Relaxed structures: NiCu4Al5

Films of NiCu4Al5 with (101) faces were cut to different thicknesses. Each has the bulk's composition, and bare surfaces. Indices refer to the conventional cell of the ordered crystal (P4/mmm). On the cubic axes of the simpler crystal in which Ni and Cu aren't told apart, (101) is of the type {510}. The in-plane lattice was held at the bulk's, and all atoms relaxed.

NiCu4Al5 (P4/mmm), relaxed in r2SCAN:
{"group": "P4/mmm", "cell": {"a": 2.951, "c": 14.522}, "sites": [["Al", "1d", 0.5, 0.5, 0.5], ["Al", "2h", 0.5, 0.5, 0.0934], ["Al", "2h", 0.5, 0.5, 0.2966], ["Cu", "2g", 0, 0, 0.1967], ["Cu", "2g", 0, 0, 0.3988], ["Ni", "1a", 0, 0, 0]]}

The (101) surface of NiCu4Al5 (P4/mmm), 5.8 Å film, relaxed in r2SCAN:
20
Lattice="14.8269 0 0 0 2.9505 0 0 0 18.2393" pbc="T T F"
Al 0.787 1.475 6.521
Cu 8.65 0 6.728
Al 4.059 1.475 7.121
Cu 11.4 0 7.301
Al 6.756 1.475 7.321
Ni 14.176 0 7.711
Cu 2.2 0 7.995
Al 9.716 1.475 8.368
Cu 5.281 0 8.929
Al 12.602 1.475 8.89
Cu 7.783 0 9.311
Al 0.462 1.475 9.349
Al 3.348 1.475 9.871
Cu 10.864 0 10.245
Ni 13.715 0 10.529
Cu 1.665 0 10.938
Al 6.308 1.475 10.919
Al 9.005 1.475 11.118
Cu 4.414 0 11.511
Al 12.277 1.475 11.718

The (101) surface of NiCu4Al5 (P4/mmm), 5.8 Å film, relaxed in PBEsol:
20
Lattice="14.8132 0 0 0 2.9491 0 0 0 18.2393" pbc="T T F"
Al 0.753 1.475 6.498
Cu 8.658 0 6.755
Al 4.051 1.475 7.099
Cu 11.382 0 7.308
Al 6.752 1.475 7.323
Ni 14.151 0 7.72
Cu 2.181 0 7.97
Al 9.712 1.475 8.396
Cu 5.279 0 8.926
Al 12.585 1.475 8.894
Cu 7.773 0 9.313
Al 0.467 1.475 9.345
Al 3.34 1.475 9.843
Cu 10.871 0 10.269
Ni 13.714 0 10.519
Cu 1.67 0 10.932
Al 6.301 1.475 10.917
Al 9.002 1.475 11.141
Cu 4.395 0 11.485
Al 12.299 1.475 11.741

The (101) surface of NiCu4Al5 (P4/mmm), 5.8 Å film, relaxed in r2SCAN+rVV10:
20
Lattice="14.7987 0 0 0 2.9428 0 0 0 18.2393" pbc="T T F"
Al 0.772 1.471 6.506
Cu 8.651 0 6.738
Al 4.051 1.471 7.108
Cu 11.382 0 7.303
Al 6.75 1.471 7.321
Ni 14.139 0 7.708
Cu 2.187 0 7.986
Al 9.704 1.471 8.384
Cu 5.27 0 8.926
Al 12.577 1.471 8.901
Cu 7.769 0 9.314
Al 0.463 1.471 9.339
Al 3.335 1.471 9.855
Cu 10.852 0 10.254
Ni 13.699 0 10.531
Cu 1.657 0 10.936
Al 6.29 1.471 10.918
Al 8.989 1.471 11.131
Cu 4.388 0 11.502
Al 12.268 1.471 11.733

The (101) surface of NiCu4Al5 (P4/mmm), 8.7 Å film, relaxed in r2SCAN:
30
Lattice="14.8269 0 0 0 2.9505 0 0 0 21.1292" pbc="T T F"
Cu 8.503 0 6.676
Al 1.098 1.475 6.672
Al 3.849 1.475 7.101
Cu 11.443 0 7.189
Al 6.626 1.475 7.327
Ni 14.317 0 7.743
Al 9.723 1.475 8.192
Cu 2.271 0 8.471
Cu 5.101 0 8.818
Al 12.639 1.475 8.783
Cu 7.827 0 9.264
Al 0.449 1.475 9.433
Cu 10.872 0 9.975
Al 3.433 1.475 10.127
Ni 13.652 0 10.565
Al 6.238 1.475 10.565
Al 9.044 1.475 11.002
Cu 1.605 0 11.154
Al 12.028 1.475 11.696
Cu 4.649 0 11.865
Cu 7.375 0 12.311
Al 14.664 1.475 12.346
Cu 10.206 0 12.658
Al 2.753 1.475 12.937
Ni 12.987 0 13.387
Al 5.851 1.475 13.803
Cu 1.033 0 13.94
Al 8.628 1.475 14.028
Cu 3.974 0 14.453
Al 11.379 1.475 14.457

The (101) surface of NiCu4Al5 (P4/mmm), 8.7 Å film, relaxed in PBEsol:
30
Lattice="14.8132 0 0 0 2.9491 0 0 0 21.1292" pbc="T T F"
Cu 8.49 0 6.686
Al 1.1 1.475 6.672
Al 3.836 1.475 7.09
Cu 11.426 0 7.198
Al 6.603 1.475 7.304
Ni 14.306 0 7.749
Al 9.71 1.475 8.194
Cu 2.278 0 8.495
Cu 5.093 0 8.816
Al 12.631 1.475 8.777
Cu 7.803 0 9.247
Al 0.453 1.475 9.437
Cu 10.867 0 9.972
Al 3.438 1.475 10.143
Ni 13.639 0 10.565
Al 6.233 1.475 10.565
Al 9.027 1.475 10.986
Cu 1.598 0 11.158
Al 12.013 1.475 11.693
Cu 4.662 0 11.882
Cu 7.372 0 12.314
Al 14.648 1.475 12.352
Cu 10.187 0 12.635
Al 2.755 1.475 12.935
Ni 12.972 0 13.38
Al 5.862 1.475 13.825
Cu 1.039 0 13.932
Al 8.63 1.475 14.039
Cu 3.976 0 14.444
Al 11.365 1.475 14.458

The (101) surface of NiCu4Al5 (P4/mmm), 8.7 Å film, relaxed in r2SCAN+rVV10:
30
Lattice="14.7987 0 0 0 2.9428 0 0 0 21.1292" pbc="T T F"
Cu 8.506 0 6.684
Al 1.085 1.471 6.666
Al 3.847 1.471 7.1
Cu 11.42 0 7.194
Al 6.626 1.471 7.333
Ni 14.277 0 7.742
Al 9.707 1.471 8.211
Cu 2.263 0 8.464
Cu 5.097 0 8.819
Al 12.609 1.471 8.792
Cu 7.815 0 9.27
Al 0.445 1.471 9.427
Cu 10.853 0 9.987
Al 3.427 1.471 10.118
Ni 13.626 0 10.565
Al 6.226 1.471 10.565
Al 9.026 1.471 11.011
Cu 1.6 0 11.142
Al 12.008 1.471 11.702
Cu 4.638 0 11.859
Cu 7.356 0 12.31
Al 14.642 1.471 12.337
Cu 10.19 0 12.665
Al 2.746 1.471 12.919
Ni 12.975 0 13.387
Al 5.827 1.471 13.796
Cu 1.033 0 13.936
Al 8.606 1.471 14.03
Cu 3.947 0 14.446
Al 11.368 1.471 14.463

The (101) surface of NiCu4Al5 (P4/mmm), 11.6 Å film, relaxed in r2SCAN:
40
Lattice="14.8269 0 0 0 2.9505 0 0 0 24.0192" pbc="T T F"
Cu 8.516 0 6.682
Al 1.037 1.475 6.667
Al 3.833 1.475 6.993
Cu 11.445 0 7.223
Al 6.616 1.475 7.247
Ni 14.334 0 7.82
Al 9.727 1.475 8.211
Cu 2.253 0 8.391
Cu 5.081 0 8.736
Al 12.642 1.475 8.811
Cu 7.814 0 9.234
Al 0.484 1.475 9.498
Cu 10.868 0 10.019
Al 3.407 1.475 10.043
Al 6.193 1.475 10.486
Ni 13.621 0 10.596
Al 9.034 1.475 11.002
Cu 1.719 0 11.262
Al 12.008 1.475 11.739
Cu 4.55 0 11.787
Cu 7.339 0 12.233
Al 14.708 1.475 12.28
Cu 10.17 0 12.758
Al 2.855 1.475 13.017
Ni 13.095 0 13.423
Al 5.696 1.475 13.533
Cu 1.021 0 14
Al 8.482 1.475 13.976
Al 11.405 1.475 14.522
Cu 4.075 0 14.785
Al 14.074 1.475 15.208
Cu 6.808 0 15.283
Cu 9.636 0 15.629
Al 2.162 1.475 15.808
Ni 12.382 0 16.199
Cu 0.444 0 16.797
Al 5.273 1.475 16.773
Al 8.056 1.475 17.027
Cu 3.373 0 17.337
Al 10.852 1.475 17.353

The (101) surface of NiCu4Al5 (P4/mmm), 11.6 Å film, relaxed in PBEsol:
40
Lattice="14.8132 0 0 0 2.9491 0 0 0 24.0192" pbc="T T F"
Cu 8.506 0 6.692
Al 1.037 1.475 6.667
Al 3.815 1.475 6.966
Cu 11.413 0 7.232
Al 6.597 1.475 7.226
Ni 14.334 0 7.84
Al 9.706 1.475 8.221
Cu 2.259 0 8.406
Cu 5.066 0 8.716
Al 12.633 1.475 8.798
Cu 7.783 0 9.221
Al 0.493 1.475 9.514
Cu 10.868 0 10.02
Al 3.41 1.475 10.051
Al 6.174 1.475 10.475
Ni 13.599 0 10.591
Al 9.019 1.475 10.983
Cu 1.732 0 11.281
Al 11.996 1.475 11.743
Cu 4.549 0 11.804
Cu 7.329 0 12.215
Al 14.695 1.475 12.276
Cu 10.146 0 12.738
Al 2.859 1.475 13.036
Ni 13.092 0 13.428
Al 5.704 1.475 13.544
Cu 1.01 0 13.999
Al 8.468 1.475 13.968
Al 11.385 1.475 14.505
Cu 4.095 0 14.798
Al 14.058 1.475 15.221
Cu 6.812 0 15.303
Cu 9.62 0 15.613
Al 2.172 1.475 15.798
Ni 12.358 0 16.179
Cu 0.465 0 16.787
Al 5.281 1.475 16.794
Al 8.063 1.475 17.053
Cu 3.372 0 17.327
Al 10.841 1.475 17.352

The (101) surface of NiCu4Al5 (P4/mmm), 11.6 Å film, relaxed in r2SCAN+rVV10:
40
Lattice="14.7987 0 0 0 2.9428 0 0 0 24.0192" pbc="T T F"
Cu 8.515 0 6.69
Al 1.027 1.471 6.666
Al 3.831 1.471 6.994
Cu 11.426 0 7.224
Al 6.613 1.471 7.257
Ni 14.297 0 7.825
Al 9.714 1.471 8.225
Cu 2.246 0 8.389
Cu 5.076 0 8.745
Al 12.611 1.471 8.821
Cu 7.804 0 9.24
Al 0.482 1.471 9.498
Cu 10.846 0 10.027
Al 3.4 1.471 10.04
Al 6.186 1.471 10.491
Ni 13.595 0 10.599
Al 9.017 1.471 11.012
Cu 1.715 0 11.256
Al 11.983 1.471 11.742
Cu 4.542 0 11.781
Cu 7.325 0 12.238
Al 14.682 1.471 12.277
Cu 10.152 0 12.764
Al 2.85 1.471 13.008
Ni 13.071 0 13.42
Al 5.68 1.471 13.529
Cu 1.021 0 13.992
Al 8.466 1.471 13.979
Al 11.385 1.471 14.521
Cu 4.062 0 14.779
Al 14.054 1.471 15.199
Cu 6.791 0 15.274
Cu 9.62 0 15.63
Al 2.152 1.471 15.795
Ni 12.368 0 16.194
Cu 0.44 0 16.795
Al 5.254 1.471 16.763
Al 8.035 1.471 17.025
Cu 3.351 0 17.329
Al 10.84 1.471 17.353
